Relaxed structures: AgInS2

The amount of Rh in AgInS2 was varied, by putting it in place of one Ag atom in cells of 32 and 16 atoms. In each cell the atoms and the lattice relaxed.

AgInS2 (I-42d), relaxed in r2SCAN0:
{"group": "I-42d", "cell": {"a": 5.903, "c": 11.247}, "sites": [["Ag", "4a", 0, 0, 0], ["In", "4b", 0, 0, 0.5], ["S", "8d", 0.2338, 0.75, 0.625]]}

Rh substituting for Ag in AgInS2 (I-42d), 12.5% Rh, spin-polarized, relaxed in r2SCAN:
{"group": "I-4", "cell": {"a": 8.322, "c": 22.528}, "sites": [["Ag", "2a", 0, 0, 0], ["Ag", "2c", 0, 0.5, 0.25], ["Ag", "2d", 0, 0.5, 0.75], ["Ag", "8g", 0.243, 0.7515, 0.6232], ["In", "4e", 0, 0, 0.2478], ["In", "4f", 0, 0.5, 0.5], ["In", "8g", 0.2469, 0.752, 0.3758], ["Rh", "2b", 0, 0, 0.5], ["S", "8g", 0.0043, 0.7575, 0.3119], ["S", "8g", 0.0049, 0.2557, 0.063], ["S", "8g", 0.0051, 0.753, 0.8144], ["S", "8g", 0.0072, 0.2421, 0.5574]]}

Rh substituting for Ag in AgInS2 (I-42d), 12.5% Rh, spin-polarized, relaxed in PBEsol (doubtful):
{"group": "I-4", "cell": {"a": 8.175, "c": 22.596}, "sites": [["Ag", "2a", 0, 0, 0], ["Ag", "2c", 0, 0.5, 0.25], ["Ag", "2d", 0, 0.5, 0.75], ["Ag", "8g", 0.2429, 0.7513, 0.6229], ["In", "4e", 0, 0, 0.2477], ["In", "4f", 0, 0.5, 0.5009], ["In", "8g", 0.2468, 0.7532, 0.3759], ["Rh", "2b", 0, 0, 0.5], ["S", "8g", 0.0001, 0.7539, 0.312], ["S", "8g", 0.001, 0.7489, 0.8145], ["S", "8g", 0.0018, 0.2339, 0.5567], ["S", "8g", 0.0019, 0.2526, 0.0628]]}

Rh substituting for Ag in AgInS2 (I-42d), 25% Rh, spin-polarized, relaxed in r2SCAN:
16
Lattice="-2.9595 3.0124 -5.574 2.9595 -3.0124 -5.574 -5.7334 -5.8401 0" pbc="T T T"
In -2.913 0.046 -8.321
Rh -5.78 -2.874 -8.07
S -4.29 -4.454 -7.087
S -1.415 -1.427 -6.98
Ag -2.825 -8.744 -5.555
In -5.671 -5.866 -5.564
In 0.03 -5.906 -5.564
Ag -2.815 -3.029 -5.555
S -7.167 -4.342 -4.307
S -4.393 -1.406 -4.307
S -4.207 -7.222 -4.043
S -1.433 -4.55 -4.043
In -5.78 -2.874 -2.897
Ag -2.913 0.046 -2.824
S -4.31 -4.306 -1.513
S -1.451 -1.494 -1.406

Rh substituting for Ag in AgInS2 (I-42d), 25% Rh, spin-polarized, relaxed in PBEsol (doubtful):
16
Lattice="-2.8869 2.9054 -5.5613 2.8869 -2.9054 -5.5613 -5.7654 -5.8026 0" pbc="T T T"
Rh -5.767 -2.899 -8.233
S -4.381 -4.312 -7.069
S -1.436 -1.469 -6.929
Ag -2.917 -8.583 -5.569
In -5.716 -5.83 -5.559
In -0.046 -5.779 -5.559
Ag -2.844 -3.027 -5.569
S -7.197 -4.334 -4.244
S -4.338 -1.464 -4.244
S -4.186 -7.123 -3.994
S -1.575 -4.486 -3.994
In -5.767 -2.899 -2.832
In 0.002 -2.903 -2.788
Ag -2.885 0.002 -2.838
S -4.267 -4.392 -1.508
S -1.447 -1.432 -1.368

Rh substituting for Ag in AgInS2 (I-42d), 25% Rh, spin-polarized, relaxed in r2SCAN0:
16
Lattice="-2.9678 3.0221 -5.5157 2.9678 -3.0221 -5.5157 -5.7597 -5.8692 0" pbc="T T T"
In -2.924 0.044 -8.232
Rh -5.804 -2.891 -7.94
S -4.291 -4.53 -6.995
S -1.418 -1.403 -6.91
Ag -2.846 -8.794 -5.509
In -5.693 -5.908 -5.504
In 0.021 -5.918 -5.504
Ag -2.826 -3.032 -5.509
S -7.165 -4.37 -4.271
S -4.442 -1.412 -4.271
S -4.281 -7.28 -4.007
S -1.391 -4.546 -4.007
In -5.804 -2.891 -2.882
Ag -2.924 0.044 -2.807
S -4.349 -4.273 -1.479
S -1.462 -1.531 -1.395
